Relaxed structures: Sr2HfPbO6

In Sr2HfPbO6, every Sr atom was replaced by Mg or Ba. Each began in the structure of Sr2HfPbO6, and the atoms and the lattice relaxed within its symmetry.

Sr2HfPbO6 (Amm2), unstable to distortion according to a learned potential, relaxed in r2SCAN (VASP):
{"group": "Amm2", "cell": {"a": 8.325, "b": 5.898, "c": 5.912}, "sites": [["Hf", "2b", 0.5, 0, 0.4976], ["O", "4c", 0.2567, 0, 0.5152], ["O", "4d", 0, 0.2326, 0.7762], ["O", "4e", 0.5, 0.2457, 0.7593], ["Pb", "2a", 0, 0, 0.504], ["Sr", "4c", 0.2546, 0, 0.9774]]}

Sr2HfPbO6 (Amm2), unstable to distortion according to a learned potential, relaxed in PBEsol (SIESTA):
{"group": "Amm2", "cell": {"a": 8.377, "b": 5.944, "c": 5.894}, "sites": [["Hf", "2b", 0.5, 0, 0.4874], ["O", "4c", 0.2591, 0, 0.5127], ["O", "4d", 0, 0.2089, 0.8046], ["O", "4e", 0.5, 0.2452, 0.7516], ["Pb", "2a", 0, 0, 0.5017], ["Sr", "4c", 0.2595, 0, 0.9655]]}

Ba2HfPbO6 (P4/mmm), unstable to distortion according to a learned potential, relaxed in LDA (VASP):
{"group": "P4/mmm", "cell": {"a": 4.177, "c": 8.332}, "sites": [["Ba", "2g", 0, 0, 0.2528], ["Hf", "1d", 0.5, 0.5, 0.5], ["O", "2e", 0, 0.5, 0.5], ["O", "2f", 0, 0.5, 0], ["O", "2h", 0.5, 0.5, 0.2571], ["Pb", "1c", 0.5, 0.5, 0]]}

Ba2HfPbO6 (P4/mmm), unstable to distortion according to a learned potential, relaxed in r2SCAN (VASP):
{"group": "P4/mmm", "cell": {"a": 4.227, "c": 8.438}, "sites": [["Ba", "2g", 0, 0, 0.2527], ["Hf", "1d", 0.5, 0.5, 0.5], ["O", "2e", 0, 0.5, 0.5], ["O", "2f", 0, 0.5, 0], ["O", "2h", 0.5, 0.5, 0.2574], ["Pb", "1c", 0.5, 0.5, 0]]}

Ba2HfPbO6 (P4/mmm), unstable to distortion according to a learned potential, relaxed in PBEsol (SIESTA):
{"group": "P4/mmm", "cell": {"a": 4.235, "c": 8.442}, "sites": [["Ba", "2g", 0, 0, 0.2528], ["Hf", "1d", 0.5, 0.5, 0.5], ["O", "2e", 0, 0.5, 0.5], ["O", "2f", 0, 0.5, 0], ["O", "2h", 0.5, 0.5, 0.2587], ["Pb", "1c", 0.5, 0.5, 0]]}

Ba2HfPbO6 (Cmmm), held on the lattice of Sr2HfPbO6, relaxed in LDA (VASP):
{"group": "Cmmm", "cell": {"a": 5.843, "b": 5.858, "c": 8.246}, "sites": [["Ba", "4l", 0, 0.5, 0.2525], ["Hf", "2d", 0, 0, 0.5], ["O", "4e", 0.25, 0.25, 0], ["O", "4f", 0.25, 0.25, 0.5], ["O", "4k", 0, 0, 0.2566], ["Pb", "2a", 0, 0, 0]]}

Ba2HfPbO6 (Cmmm), held on the lattice of Sr2HfPbO6, relaxed in r2SCAN (VASP):
{"group": "Cmmm", "cell": {"a": 5.897, "b": 5.91, "c": 8.324}, "sites": [["Ba", "4l", 0, 0.5, 0.2522], ["Hf", "2d", 0, 0, 0.5], ["O", "4e", 0.25, 0.25, 0], ["O", "4f", 0.25, 0.25, 0.5], ["O", "4k", 0, 0, 0.2567], ["Pb", "2a", 0, 0, 0]]}

Ba2HfPbO6 (Cmmm), held on the lattice of Sr2HfPbO6, relaxed in PBEsol (SIESTA):
{"group": "Cmmm", "cell": {"a": 5.889, "b": 5.947, "c": 8.378}, "sites": [["Ba", "4k", 0, 0, 0.2476], ["Hf", "2b", 0, 0.5, 0], ["O", "4e", 0.25, 0.25, 0], ["O", "4f", 0.25, 0.25, 0.5], ["O", "4l", 0, 0.5, 0.2419], ["Pb", "2c", 0, 0.5, 0.5]]}
